Relaxed structures: MnAl

The amount of Be in MnAl was varied, by putting it in place of one Mn atom in cells of 32, 16 and 8 atoms. In each cell the atoms and the lattice relaxed.

Be substituting for Mn in MnAl (Pm-3m), 6.25% Be, spin-polarized, relaxed in PBEsol (our DFT code):
{"group": "Fm-3m", "cell": {"a": 11.644}, "sites": [["Al", "32f", 0.1237, 0.1237, 0.1237], ["Al", "32f", 0.1246, 0.1246, 0.3754], ["Be", "4a", 0, 0, 0], ["Mn", "4b", 0, 0, 0.5], ["Mn", "8c", 0.25, 0.25, 0.25], ["Mn", "24d", 0, 0.25, 0.25], ["Mn", "24e", 0, 0, 0.2515]]}

Be substituting for Mn in MnAl (Pm-3m), 6.25% Be, spin-polarized, relaxed in r2SCAN (VASP) (doubtful):
{"group": "Fm-3m", "cell": {"a": 12.069}, "sites": [["Al", "32f", 0.1236, 0.1236, 0.1236], ["Al", "32f", 0.1248, 0.1248, 0.3752], ["Be", "4a", 0, 0, 0], ["Mn", "4b", 0, 0, 0.5], ["Mn", "8c", 0.25, 0.25, 0.25], ["Mn", "24d", 0, 0.25, 0.25], ["Mn", "24e", 0, 0, 0.2504]]}

Be substituting for Mn in MnAl (Pm-3m), 6.25% Be, spin-polarized, relaxed in HISS (our DFT code) (doubtful):
{"group": "Fm-3m", "cell": {"a": 12.378}, "sites": [["Al", "32f", 0.123, 0.123, 0.123], ["Al", "32f", 0.1255, 0.1255, 0.3745], ["Be", "4a", 0, 0, 0], ["Mn", "4b", 0, 0, 0.5], ["Mn", "8c", 0.25, 0.25, 0.25], ["Mn", "24d", 0, 0.25, 0.25], ["Mn", "24e", 0, 0, 0.2488]]}

Be substituting for Mn in MnAl (Pm-3m), 6.25% Be, spin-polarized, relaxed in HSE06 (our DFT code) (doubtful):
{"group": "Fm-3m", "cell": {"a": 12.341}, "sites": [["Al", "32f", 0.1231, 0.1231, 0.1231], ["Al", "32f", 0.1254, 0.1254, 0.3746], ["Be", "4a", 0, 0, 0], ["Mn", "4b", 0, 0, 0.5], ["Mn", "8c", 0.25, 0.25, 0.25], ["Mn", "24d", 0, 0.25, 0.25], ["Mn", "24e", 0, 0, 0.2488]]}

Be substituting for Mn in MnAl (Pm-3m), 12.5% Be, spin-polarized, relaxed in PBEsol (our DFT code):
{"group": "Pm-3m", "cell": {"a": 5.812}, "sites": [["Al", "8g", 0.2455, 0.2455, 0.2455], ["Be", "1a", 0, 0, 0], ["Mn", "1b", 0.5, 0.5, 0.5], ["Mn", "3c", 0, 0.5, 0.5], ["Mn", "3d", 0, 0, 0.5]]}

Be substituting for Mn in MnAl (Pm-3m), 12.5% Be, spin-polarized, relaxed in r2SCAN (VASP) (doubtful):
{"group": "Pm-3m", "cell": {"a": 6.022}, "sites": [["Al", "8g", 0.247, 0.247, 0.247], ["Be", "1a", 0, 0, 0], ["Mn", "1b", 0.5, 0.5, 0.5], ["Mn", "3c", 0, 0.5, 0.5], ["Mn", "3d", 0, 0, 0.5]]}

Be substituting for Mn in MnAl (Pm-3m), 12.5% Be, spin-polarized, relaxed in HISS (our DFT code) (doubtful):
{"group": "Pm-3m", "cell": {"a": 6.135}, "sites": [["Al", "8g", 0.2466, 0.2466, 0.2466], ["Be", "1a", 0, 0, 0], ["Mn", "1b", 0.5, 0.5, 0.5], ["Mn", "3c", 0, 0.5, 0.5], ["Mn", "3d", 0, 0, 0.5]]}

Be substituting for Mn in MnAl (Pm-3m), 12.5% Be, spin-polarized, relaxed in HSE06 (our DFT code) (doubtful):
{"group": "Pm-3m", "cell": {"a": 6.12}, "sites": [["Al", "8g", 0.2464, 0.2464, 0.2464], ["Be", "1a", 0, 0, 0], ["Mn", "1b", 0.5, 0.5, 0.5], ["Mn", "3c", 0, 0.5, 0.5], ["Mn", "3d", 0, 0, 0.5]]}

Be substituting for Mn in MnAl (Pm-3m), 25% Be, spin-polarized, relaxed in PBEsol (our DFT code):
{"group": "Im-3m", "cell": {"a": 5.78}, "sites": [["Al", "8c", 0.25, 0.25, 0.25], ["Be", "2a", 0, 0, 0], ["Mn", "6b", 0, 0, 0.5]]}

Be substituting for Mn in MnAl (Pm-3m), 25% Be, spin-polarized, relaxed in r2SCAN (VASP) (doubtful):
{"group": "Im-3m", "cell": {"a": 5.975}, "sites": [["Al", "8c", 0.25, 0.25, 0.25], ["Be", "2a", 0, 0, 0], ["Mn", "6b", 0, 0, 0.5]]}

Be substituting for Mn in MnAl (Pm-3m), 25% Be, spin-polarized, relaxed in HISS (our DFT code) (doubtful):
{"group": "Im-3m", "cell": {"a": 6.089}, "sites": [["Al", "8c", 0.25, 0.25, 0.25], ["Be", "2a", 0, 0, 0], ["Mn", "6b", 0, 0, 0.5]]}

Be substituting for Mn in MnAl (Pm-3m), 25% Be, spin-polarized, relaxed in HSE06 (our DFT code) (doubtful):
{"group": "Im-3m", "cell": {"a": 6.062}, "sites": [["Al", "8c", 0.25, 0.25, 0.25], ["Be", "2a", 0, 0, 0], ["Mn", "6b", 0, 0, 0.5]]}
